Relaxed structures: Zr5Rh2Pt

One point defect at a time was put into Zr5Rh2Pt: Pt-on-Zr antisite (15-fold site); Rh vacancy; B interstitial. The perfect cell has 32 atoms. Its lattice was held, and the atoms relaxed.

Zr5Rh2Pt (Fmmm), relaxed in r2SCAN:
{"group": "Fmmm", "cell": {"a": 9.588, "b": 9.588, "c": 13.759}, "sites": [["Pt", "8f", 0.25, 0.25, 0.25], ["Rh", "8g", 0.1382, 0, 0.5], ["Rh", "8h", 0, 0.138, 0], ["Zr", "8e", 0.25, 0.25, 0], ["Zr", "16m", 0, 0.1651, 0.3485], ["Zr", "16n", 0.1651, 0, 0.1517]]}

Zr5Rh2Pt (Fmmm), relaxed in PBEsol:
{"group": "Fmmm", "cell": {"a": 9.527, "b": 9.527, "c": 13.539}, "sites": [["Pt", "8f", 0.25, 0.25, 0.25], ["Rh", "8g", 0.1373, 0, 0.5], ["Rh", "8h", 0, 0.137, 0], ["Zr", "8e", 0.25, 0.25, 0], ["Zr", "16m", 0, 0.1647, 0.3484], ["Zr", "16n", 0.1648, 0, 0.1518]]}

A neutral Pt-on-Zr antisite (15-fold site) in Zr5Rh2Pt (Fmmm), 32-atom cell, relaxed in r2SCAN:
32
Lattice="-3.39 3.39 -6.8795 3.39 -3.39 -6.8795 -6.7799 -6.7799 0" pbc="T T T"
Zr -4.559 -5.783 -11.706
Zr -2.158 -1.044 -11.694
Pt -3.322 -3.455 -10.381
Pt -6.814 -6.722 -10.328
Zr -4.581 -1.191 -9.164
Zr -4.495 -7.885 -9.085
Zr -2.238 -5.628 -8.978
Zr -5.527 -4.455 -8.921
Zr -1.221 -2.311 -8.923
Zr -2.308 1.082 -8.926
Rh -2.561 -7.789 -6.965
Rh -4.399 -5.951 -6.965
Rh -7.567 -4.177 -6.998
Zr -0.055 0.001 -6.995
Rh -0.777 -4.167 -6.946
Rh -5.656 -2.266 -6.908
Rh 1.126 -2.264 -6.87
Rh -2.578 -1.061 -6.919
Rh -4.451 0.812 -6.919
Zr -0.271 -6.669 -6.505
Zr -3.279 -3.661 -6.505
Zr -2.258 1.132 -4.886
Zr -5.783 -4.559 -4.827
Zr -1.044 -2.158 -4.814
Zr -4.481 -1.091 -4.82
Zr -4.398 -7.788 -4.703
Pt -2.49 -5.88 -4.466
Pt -3.455 -3.322 -3.501
Pt -6.722 -6.814 -3.448
Zr -4.455 -5.527 -2.042
Zr -2.311 -1.221 -2.044
Zr 0.001 -0.055 -0.115

A neutral Pt-on-Zr antisite (15-fold site) in Zr5Rh2Pt (Fmmm), 32-atom cell, relaxed in PBEsol:
32
Lattice="-3.3682 3.3682 -6.7695 3.3682 -3.3682 -6.7695 -6.7363 -6.7363 0" pbc="T T T"
Zr -3.615 -3.279 -13.199
Zr -4.515 -5.737 -11.515
Zr -2.153 -1.046 -11.507
Pt -6.77 -6.683 -10.15
Pt -3.314 -3.411 -10.221
Zr -4.548 -1.18 -9.035
Zr -4.462 -7.83 -8.932
Zr -2.23 -5.598 -8.836
Zr -5.517 -4.436 -8.795
Zr -1.193 -2.302 -8.786
Zr -2.287 1.081 -8.766
Rh -7.497 -4.129 -6.863
Zr -0.055 -0.003 -6.868
Rh -2.546 -7.739 -6.824
Rh -4.371 -5.914 -6.824
Rh -0.785 -4.153 -6.804
Rh 1.096 -2.272 -6.763
Rh -5.611 -2.243 -6.807
Rh -2.574 -1.053 -6.825
Rh -4.421 0.794 -6.825
Zr -3.279 -3.615 -6.429
Zr -2.245 1.123 -4.801
Zr -5.737 -4.515 -4.745
Zr -1.046 -2.153 -4.737
Zr -4.441 -1.073 -4.713
Zr -4.371 -7.739 -4.624
Pt -2.458 -5.826 -4.456
Pt -3.411 -3.314 -3.451
Pt -6.683 -6.77 -3.381
Zr -4.436 -5.517 -2.026
Zr -2.302 -1.193 -2.017
Zr -0.003 -0.055 -0.099

A neutral Rh vacancy in Zr5Rh2Pt (Fmmm), 32-atom cell, relaxed in r2SCAN:
31
Lattice="-3.39 3.39 -6.8795 3.39 -3.39 -6.8795 -6.7799 -6.7799 0" pbc="T T T"
Zr -3.408 -3.416 -13.748
Zr -2.154 -1.164 -11.627
Zr -4.631 -5.408 -11.317
Pt 0.037 -0.082 -10.152
Pt -3.346 -3.272 -10.135
Zr -2.281 0.994 -9.16
Zr -2.308 -5.63 -8.888
Zr -5.991 -4.232 -8.871
Zr -4.618 -1.161 -8.865
Zr -4.477 -7.943 -8.805
Zr -1.042 -2.294 -8.713
Rh -2.425 -7.878 -6.868
Zr -6.872 -6.555 -6.868
Rh -4.33 -5.883 -6.868
Rh -0.762 -4.34 -6.868
Zr -9.433 -3.68 -6.868
Zr -3.52 -3.443 -6.868
Rh 1.381 -2.716 -6.868
Rh -6.65 -2.639 -6.868
Rh -2.53 -0.775 -6.868
Rh -4.388 1.112 -6.868
Zr -1.042 -2.294 -5.024
Zr -4.477 -7.943 -4.931
Zr -5.991 -4.232 -4.866
Zr -4.618 -1.161 -4.871
Zr -2.308 -5.63 -4.849
Zr -2.281 0.994 -4.576
Pt -3.346 -3.272 -3.602
Pt 0.037 -0.082 -3.584
Zr -4.631 -5.408 -2.419
Zr -2.154 -1.164 -2.109

A neutral Rh vacancy in Zr5Rh2Pt (Fmmm), 32-atom cell, relaxed in PBEsol:
31
Lattice="-3.3682 3.3682 -6.7695 3.3682 -3.3682 -6.7695 -6.7363 -6.7363 0" pbc="T T T"
Zr -2.157 -1.144 -11.412
Zr -4.595 -5.398 -11.133
Pt -3.332 -3.26 -9.971
Pt 0.031 -0.061 -9.966
Zr -2.297 0.999 -8.995
Zr -4.439 -7.904 -8.689
Zr -2.275 -5.596 -8.736
Zr -5.924 -4.212 -8.722
Zr -4.602 -1.143 -8.717
Zr -1.037 -2.286 -8.576
Rh -2.424 -7.824 -6.758
Zr -6.802 -6.55 -6.758
Rh -4.297 -5.846 -6.758
Rh -0.714 -4.308 -6.758
Zr -9.375 -3.66 -6.758
Zr -3.497 -3.403 -6.758
Rh 1.397 -2.7 -6.758
Rh -6.622 -2.634 -6.758
Rh -2.532 -0.751 -6.758
Zr -6.753 -0.032 -6.758
Rh -4.38 1.13 -6.758
Zr -1.037 -2.286 -4.94
Zr -4.439 -7.904 -4.828
Zr -2.275 -5.596 -4.78
Zr -5.924 -4.212 -4.794
Zr -4.602 -1.143 -4.799
Zr -2.297 0.999 -4.522
Pt 0.031 -0.061 -3.551
Pt -3.332 -3.26 -3.545
Zr -4.595 -5.398 -2.384
Zr -2.157 -1.144 -2.104

A neutral B interstitial in Zr5Rh2Pt (Fmmm), 32-atom cell, relaxed in r2SCAN:
{"group": "Cmm2", "cell": {"a": 9.588, "b": 13.759, "c": 9.588}, "sites": [["B", "2a", 0, 0, 0.5837], ["Pt", "4c", 0.25, 0.25, 0.0029], ["Pt", "4c", 0.25, 0.25, 0.4903], ["Rh", "2a", 0, 0, 0.0941], ["Rh", "2a", 0, 0, 0.3656], ["Rh", "2b", 0, 0.5, 0.6183], ["Rh", "2b", 0, 0.5, 0.891], ["Rh", "4d", 0.1388, 0.5, 0.2515], ["Rh", "4d", 0.141, 0, 0.7534], ["Zr", "4d", 0.2454, 0, 0.4981], ["Zr", "4d", 0.2463, 0.5, 0.0041], ["Zr", "4e", 0, 0.1527, 0.91], ["Zr", "4e", 0, 0.1696, 0.5853], ["Zr", "4e", 0, 0.3469, 0.083], ["Zr", "4e", 0, 0.3557, 0.4127], ["Zr", "8f", 0.1634, 0.152, 0.2474], ["Zr", "8f", 0.167, 0.349, 0.7498]]}

A neutral B interstitial in Zr5Rh2Pt (Fmmm), 32-atom cell, relaxed in PBEsol:
{"group": "Cmm2", "cell": {"a": 9.527, "b": 13.539, "c": 9.527}, "sites": [["B", "2a", 0, 0, 0.5824], ["Pt", "4c", 0.25, 0.25, 0.0026], ["Pt", "4c", 0.25, 0.25, 0.4908], ["Rh", "2a", 0, 0, 0.0936], ["Rh", "2a", 0, 0, 0.364], ["Rh", "2b", 0, 0.5, 0.6192], ["Rh", "2b", 0, 0.5, 0.8905], ["Rh", "4d", 0.1378, 0.5, 0.2515], ["Rh", "4d", 0.1398, 0, 0.7539], ["Zr", "4d", 0.2455, 0, 0.4982], ["Zr", "4d", 0.2467, 0.5, 0.0038], ["Zr", "4e", 0, 0.1538, 0.9097], ["Zr", "4e", 0, 0.1703, 0.5869], ["Zr", "4e", 0, 0.3471, 0.0835], ["Zr", "4e", 0, 0.3552, 0.4119], ["Zr", "8f", 0.1628, 0.1521, 0.2474], ["Zr", "8f", 0.1672, 0.3493, 0.7498]]}
